Relaxed structures: RuS2

Films of RuS2 with (001) faces were cut to different thicknesses. Each has the bulk's composition, and bare surfaces. The in-plane lattice was held at the bulk's, and all atoms relaxed.

The (001) surface of RuS2 (Pa-3), 5.6 Å film, relaxed in r2SCAN:
12
Lattice="5.6315 0 0 0 5.6315 0 0 0 17.0595" pbc="T T F"
S 4.992 2.153 6.523
S 3.455 4.969 6.523
Ru 5.599 0.033 7.235
Ru 2.848 2.849 7.235
S 2.186 0.63 7.738
S 0.63 3.446 7.738
S 5.001 0.63 9.322
S 3.446 3.446 9.322
Ru 2.784 0.033 9.825
Ru 0.032 2.849 9.825
S 2.176 2.153 10.537
S 0.639 4.969 10.537

The (001) surface of RuS2 (Pa-3), 5.6 Å film, relaxed in PBEsol:
12
Lattice="5.5803 0 0 0 5.5803 0 0 0 17.0595" pbc="T T F"
S 4.924 2.121 6.536
S 3.446 4.911 6.536
Ru 5.547 0.032 7.246
Ru 2.824 2.822 7.246
S 2.155 0.637 7.743
S 0.636 3.427 7.743
S 4.945 0.637 9.316
S 3.426 3.427 9.316
Ru 2.757 0.032 9.813
Ru 0.034 2.822 9.813
S 2.134 2.121 10.523
S 0.656 4.911 10.523

The (001) surface of RuS2 (Pa-3), 8.4 Å film, relaxed in r2SCAN:
18
Lattice="5.6315 0 0 0 5.6315 0 0 0 19.8498" pbc="T T F"
S 4.996 2.216 6.514
S 3.451 5.032 6.514
Ru 5.593 0.1 7.213
Ru 2.855 2.916 7.213
S 2.186 0.694 7.719
S 0.63 3.51 7.719
S 4.99 0.646 9.271
S 3.457 3.461 9.271
Ru 2.816 0 9.925
Ru 0 2.816 9.925
S 2.174 2.17 10.579
S 0.642 4.986 10.579
S 5.001 2.122 12.131
S 3.446 4.938 12.131
Ru 2.777 2.716 12.637
Ru 0.039 5.532 12.637
S 2.18 0.6 13.335
S 0.636 3.416 13.335

The (001) surface of RuS2 (Pa-3), 8.4 Å film, relaxed in PBEsol:
18
Lattice="5.5803 0 0 0 5.5803 0 0 0 19.8498" pbc="T T F"
S 4.931 2.181 6.541
S 3.439 4.972 6.541
Ru 5.544 0.094 7.233
Ru 2.827 2.884 7.233
S 2.159 0.695 7.744
S 0.631 3.485 7.744
S 4.936 0.647 9.271
S 3.435 3.437 9.271
Ru 2.79 0 9.925
Ru 0 2.79 9.925
S 2.146 2.143 10.579
S 0.644 4.933 10.579
S 4.949 2.095 12.105
S 3.421 4.886 12.105
Ru 2.754 2.697 12.617
Ru 0.036 5.487 12.617
S 2.141 0.609 13.309
S 0.649 3.399 13.309

The (001) surface of RuS2 (Pa-3), 11.2 Å film, relaxed in r2SCAN:
24
Lattice="5.6315 0 0 0 5.6315 0 0 0 22.6401" pbc="T T F"
S 4.994 2.178 6.506
S 3.453 4.993 6.506
Ru 5.59 0.066 7.203
Ru 2.857 2.881 7.203
S 2.185 0.657 7.703
S 0.631 3.473 7.703
S 4.998 0.609 9.269
S 3.449 3.425 9.269
Ru 0.002 2.788 9.91
Ru 2.814 5.604 9.91
S 2.177 2.149 10.558
S 0.638 4.965 10.558
S 4.993 2.149 12.082
S 3.454 4.965 12.082
Ru 2.818 2.788 12.73
Ru 5.629 5.604 12.73
S 2.182 0.609 13.372
S 0.633 3.425 13.372
S 5.001 0.657 14.937
S 3.447 3.473 14.937
Ru 2.774 0.066 15.437
Ru 0.041 2.881 15.437
S 2.178 2.178 16.134
S 0.637 4.993 16.134

The (001) surface of RuS2 (Pa-3), 11.2 Å film, relaxed in PBEsol:
24
Lattice="5.5803 0 0 0 5.5803 0 0 0 22.6401" pbc="T T F"
S 4.93 2.146 6.545
S 3.44 4.936 6.545
Ru 5.541 0.062 7.236
Ru 2.83 2.853 7.236
S 2.157 0.661 7.742
S 0.633 3.451 7.742
S 4.943 0.613 9.28
S 3.428 3.403 9.28
Ru 0.003 2.764 9.921
Ru 2.787 5.555 9.921
S 2.151 2.124 10.573
S 0.639 4.914 10.573
S 4.941 2.124 12.067
S 3.43 4.914 12.067
Ru 2.793 2.764 12.719
Ru 5.577 5.555 12.719
S 2.152 0.613 13.36
S 0.638 3.403 13.36
S 4.947 0.661 14.898
S 3.423 3.451 14.898
Ru 2.751 0.062 15.404
Ru 0.04 2.853 15.404
S 2.14 2.146 16.095
S 0.65 4.936 16.095
